Relaxed structures: Pt7Ni5

One point defect at a time was put into Pt7Ni5: Ni vacancy (next to 5 Ni and 7 Pt); Pt vacancy (next to 7 Ni and 5 Pt); Pt vacancy (next to 5 Ni and 7 Pt). The perfect cell has 24 atoms. Its lattice was held, and the atoms relaxed.

A neutral Ni vacancy (next to 5 Ni and 7 Pt) in Pt7Ni5 (P2/m), 24-atom cell, spin-polarized, relaxed in r2SCAN:
23
Lattice="5.386 0 3.7863 -5.386 0 3.7863 2.693 -8.0031 0" pbc="T T T"
Pt 1.39 -6.581 1.889
Pt 3.995 -6.578 1.886
Ni -1.349 -4.01 1.913
Ni 1.348 -4.013 1.894
Pt -1.317 -1.408 1.924
Pt 1.315 -1.408 1.894
Ni -2.689 -7.964 3.786
Pt -0.051 -7.989 3.786
Pt 5.435 -7.997 3.786
Ni 2.685 -5.328 3.786
Pt 5.377 -5.186 3.786
Pt 0.004 -5.148 3.786
Pt -2.721 -2.93 3.786
Pt 2.728 -2.817 3.786
Ni 5.404 -2.685 3.786
Ni -0.004 -2.637 3.786
Ni -0.002 -0.013 3.786
Pt -1.317 -1.408 5.649
Pt 1.39 -6.581 5.684
Pt 3.995 -6.578 5.687
Ni -1.349 -4.01 5.66
Ni 1.348 -4.013 5.679
Pt 1.315 -1.408 5.679

A neutral Ni vacancy (next to 5 Ni and 7 Pt) in Pt7Ni5 (P2/m), 24-atom cell, spin-polarized, relaxed in PBEsol (doubtful: it relaxed to a cell whose proportions differ from the given one's by over 8%):
23
Lattice="5.3229 0 3.7552 -5.3229 0 3.7552 2.6614 -7.9686 0" pbc="T T T"
Pt 1.374 -6.556 1.861
Pt 3.948 -6.555 1.861
Ni 1.327 -3.989 1.88
Ni 3.997 -3.987 1.882
Pt -1.302 -1.394 1.891
Pt 1.301 -1.394 1.86
Pt -0.012 -7.956 3.755
Ni 2.664 -7.953 3.755
Pt 5.334 -7.965 3.755
Ni -2.663 -7.946 3.755
Ni 2.66 -5.323 3.755
Pt 5.339 -5.152 3.755
Pt -0.017 -5.144 3.755
Pt -2.66 -2.921 3.755
Pt 2.659 -2.821 3.755
Ni 5.331 -2.659 3.755
Ni -0.008 -2.645 3.755
Pt 1.374 -6.556 5.649
Pt 3.948 -6.555 5.649
Ni 1.327 -3.989 5.63
Ni 3.997 -3.987 5.628
Pt -1.302 -1.394 5.62
Pt 1.301 -1.394 5.651

A neutral Pt vacancy (next to 7 Ni and 5 Pt) in Pt7Ni5 (P2/m), 24-atom cell, spin-polarized, relaxed in r2SCAN:
23
Lattice="5.386 0 3.7863 -5.386 0 3.7863 2.693 -8.0031 0" pbc="T T T"
Pt 1.327 -1.447 1.839
Pt 1.377 -6.599 1.899
Pt 4 -6.6 1.887
Ni 1.389 -3.994 1.884
Ni 4 -3.997 1.892
Pt -1.322 -1.446 1.947
Ni 2.686 -7.996 3.786
Ni 2.695 -5.359 3.786
Ni -2.69 -5.195 3.786
Pt -0.075 -5.12 3.786
Pt 5.463 -5.135 3.786
Pt 2.692 -2.846 3.786
Ni 0.029 -2.637 3.786
Ni 5.358 -2.629 3.786
Ni 5.389 -0.051 3.786
Pt -2.685 -0.036 3.786
Pt 2.683 -0.025 3.786
Pt -1.322 -1.446 5.626
Pt 1.377 -6.599 5.673
Pt 4 -6.6 5.685
Ni 1.389 -3.994 5.688
Ni 4 -3.997 5.681
Pt 1.327 -1.447 5.733

A neutral Pt vacancy (next to 7 Ni and 5 Pt) in Pt7Ni5 (P2/m), 24-atom cell, spin-polarized, relaxed in PBEsol (doubtful: it relaxed to a cell whose proportions differ from the given one's by over 8%):
23
Lattice="5.3229 0 3.7552 -5.3229 0 3.7552 2.6614 -7.9686 0" pbc="T T T"
Pt 1.313 -1.438 1.817
Pt 1.364 -6.572 1.874
Pt 3.958 -6.571 1.86
Ni 1.355 -3.97 1.86
Ni 3.97 -3.968 1.867
Pt -1.311 -1.435 1.932
Ni 2.651 -7.968 3.755
Ni 2.661 -5.318 3.755
Ni -2.659 -5.204 3.755
Pt -0.027 -5.111 3.755
Pt 5.35 -5.139 3.755
Pt 2.659 -2.814 3.755
Ni 0.022 -2.632 3.755
Ni 5.3 -2.646 3.755
Ni -5.314 -0.022 3.755
Pt -2.655 -0.035 3.755
Pt 2.653 -0.03 3.755
Pt 1.364 -6.572 5.636
Pt 3.958 -6.571 5.65
Ni 3.97 -3.968 5.643
Pt -1.311 -1.435 5.579
Ni 1.355 -3.97 5.651
Pt 1.313 -1.438 5.693

A neutral Pt vacancy (next to 5 Ni and 7 Pt) in Pt7Ni5 (P2/m), 24-atom cell, spin-polarized, relaxed in r2SCAN:
23
Lattice="5.386 0 3.7863 -5.386 0 3.7863 2.693 -8.0031 0" pbc="T T T"
Ni 2.712 -7.987 0.025
Pt 1.528 -6.612 1.893
Ni 1.393 -4.055 1.893
Pt -1.292 -1.403 1.893
Pt 1.318 -1.386 1.893
Pt -0.032 -7.955 3.814
Ni 2.712 -7.987 3.761
Pt 5.354 -7.955 3.759
Ni -2.651 -5.366 3.81
Ni 2.735 -5.366 3.762
Pt -0.017 -5.208 3.803
Pt 5.369 -5.208 3.77
Pt -2.706 -2.843 3.778
Pt 2.68 -2.843 3.795
Ni -0.025 -2.667 3.785
Ni 5.361 -2.667 3.788
Pt 1.364 -6.581 5.679
Pt 4.014 -6.594 5.679
Ni -1.322 -4.028 5.679
Ni 1.251 -3.971 5.679
Ni 4.009 -4.018 5.679
Pt -1.355 -1.371 5.679
Pt 1.293 -1.372 5.679

A neutral Pt vacancy (next to 5 Ni and 7 Pt) in Pt7Ni5 (P2/m), 24-atom cell, spin-polarized, relaxed in PBEsol (doubtful: it relaxed to a cell whose proportions differ from the given one's by over 8%):
23
Lattice="5.3229 0 3.7552 -5.3229 0 3.7552 2.6614 -7.9686 0" pbc="T T T"
Ni 2.671 -7.953 0.011
Pt 1.48 -6.592 1.878
Ni -1.328 -3.99 1.878
Ni 1.349 -4.019 1.878
Ni 3.973 -4.027 1.878
Pt -1.288 -1.385 1.878
Pt 1.296 -1.341 1.878
Ni 2.671 -7.953 3.744
Pt 5.294 -7.921 3.722
Ni 2.691 -5.339 3.732
Pt 5.3 -5.187 3.725
Ni -0.009 -2.663 3.749
Pt -0.029 -7.921 3.789
Ni -2.632 -5.339 3.778
Pt -0.023 -5.187 3.785
Pt -2.67 -2.823 3.759
Pt 2.653 -2.823 3.752
Ni 5.314 -2.663 3.761
Pt 1.354 -6.568 5.633
Pt 3.969 -6.567 5.633
Ni 1.285 -3.974 5.633
Pt -1.315 -1.381 5.633
Pt 1.295 -1.371 5.633
